Relaxed structures: Ge3Si3N8

Biaxial strain was applied to Ge3Si3N8 in the (100) plane. Positive strain is tensile. Indices refer to the conventional cell of the ordered crystal (Imm2). On the cubic axes of the simpler crystal in which Si and Ge aren't told apart, (100) is of the type {110}. The atoms and the rest of the lattice relaxed, so that the only stress is the imposed one.

Ge3Si3N8 (Imm2), +0.75% biaxial strain in the (100) plane, relaxed in r2SCAN (VASP):
{"group": "Imm2", "cell": {"a": 5.616, "b": 5.696, "c": 8.04}, "sites": [["Ge", "2a", 0, 0, 0.5018], ["Ge", "4d", 0, 0.25, 0.1251], ["N", "4c", 0.2361, 0.5, 0.1409], ["N", "4c", 0.2443, 0, 0.1138], ["N", "4d", 0, 0.2339, 0.8759], ["N", "4d", 0, 0.2751, 0.3701], ["Si", "2b", 0, 0.5, 0.7472], ["Si", "4c", 0.2495, 0.5, 0.3747]]}

Ge3Si3N8 (Imm2), +0.75% biaxial strain in the (100) plane, relaxed in PBE (VASP):
{"group": "Imm2", "cell": {"a": 5.664, "b": 5.747, "c": 8.112}, "sites": [["Ge", "2b", 0, 0.5, 0.502], ["Ge", "4d", 0, 0.2499, 0.1251], ["N", "4c", 0.2361, 0, 0.1414], ["N", "4c", 0.2447, 0.5, 0.1134], ["N", "4d", 0, 0.2243, 0.3703], ["N", "4d", 0, 0.2664, 0.8755], ["Si", "2a", 0, 0, 0.7471], ["Si", "4c", 0.2494, 0, 0.3747]]}

Ge3Si3N8 (Imm2), +1.5% biaxial strain in the (100) plane, relaxed in r2SCAN (VASP):
{"group": "Imm2", "cell": {"a": 5.602, "b": 5.739, "c": 8.1}, "sites": [["Ge", "2a", 0, 0, 0.5013], ["Ge", "4d", 0, 0.2501, 0.1252], ["N", "4c", 0.2362, 0.5, 0.141], ["N", "4c", 0.2442, 0, 0.1139], ["N", "4d", 0, 0.2337, 0.8763], ["N", "4d", 0, 0.2755, 0.3698], ["Si", "2b", 0, 0.5, 0.7474], ["Si", "4c", 0.2496, 0.5, 0.3746]]}

Ge3Si3N8 (Imm2), +1.5% biaxial strain in the (100) plane, relaxed in PBE (VASP):
{"group": "Imm2", "cell": {"a": 5.651, "b": 5.79, "c": 8.173}, "sites": [["Ge", "2a", 0, 0, 0.5015], ["Ge", "4d", 0, 0.2501, 0.1252], ["N", "4c", 0.2362, 0.5, 0.1415], ["N", "4c", 0.2446, 0, 0.1135], ["N", "4d", 0, 0.2334, 0.8759], ["N", "4d", 0, 0.2761, 0.3699], ["Si", "2b", 0, 0.5, 0.7472], ["Si", "4c", 0.2496, 0.5, 0.3746]]}

Ge3Si3N8 (Imm2), +2.25% biaxial strain in the (100) plane, relaxed in r2SCAN (VASP):
{"group": "Imm2", "cell": {"a": 5.589, "b": 5.781, "c": 8.16}, "sites": [["Ge", "2a", 0, 0, 0.5008], ["Ge", "4d", 0, 0.2501, 0.1252], ["N", "4c", 0.2363, 0.5, 0.141], ["N", "4c", 0.2442, 0, 0.1141], ["N", "4d", 0, 0.2333, 0.8767], ["N", "4d", 0, 0.2759, 0.3694], ["Si", "2b", 0, 0.5, 0.7475], ["Si", "4c", 0.2497, 0.5, 0.3744]]}

Ge3Si3N8 (Imm2), +2.25% biaxial strain in the (100) plane, relaxed in PBE (VASP):
{"group": "Imm2", "cell": {"a": 5.638, "b": 5.833, "c": 8.233}, "sites": [["Ge", "2a", 0, 0, 0.5011], ["Ge", "4d", 0, 0.2501, 0.1253], ["N", "4c", 0.2363, 0.5, 0.1415], ["N", "4c", 0.2445, 0, 0.1137], ["N", "4d", 0, 0.233, 0.8763], ["N", "4d", 0, 0.2766, 0.3696], ["Si", "2b", 0, 0.5, 0.7472], ["Si", "4c", 0.2497, 0.5, 0.3744]]}

Ge3Si3N8 (Imm2), +2.25% biaxial strain in the (100) plane, other dimensions held, relaxed in r2SCAN (VASP):
{"group": "Imm2", "cell": {"a": 5.631, "b": 5.781, "c": 8.16}, "sites": [["Ge", "2b", 0, 0.5, 0.5015], ["Ge", "4d", 0, 0.2499, 0.1252], ["N", "4c", 0.2359, 0, 0.141], ["N", "4c", 0.244, 0.5, 0.1139], ["N", "4d", 0, 0.224, 0.3695], ["N", "4d", 0, 0.2668, 0.8765], ["Si", "2a", 0, 0, 0.7472], ["Si", "4c", 0.2495, 0, 0.3745]]}

Ge3Si3N8 (Imm2), +2.25% biaxial strain in the (100) plane, other dimensions held, relaxed in PBE (VASP):
{"group": "Imm2", "cell": {"a": 5.679, "b": 5.833, "c": 8.233}, "sites": [["Ge", "2a", 0, 0, 0.5017], ["Ge", "4d", 0, 0.2501, 0.1252], ["N", "4c", 0.2359, 0.5, 0.1416], ["N", "4c", 0.2444, 0, 0.1136], ["N", "4d", 0, 0.2328, 0.8762], ["N", "4d", 0, 0.2767, 0.3697], ["Si", "2b", 0, 0.5, 0.7469], ["Si", "4c", 0.2496, 0.5, 0.3745]]}
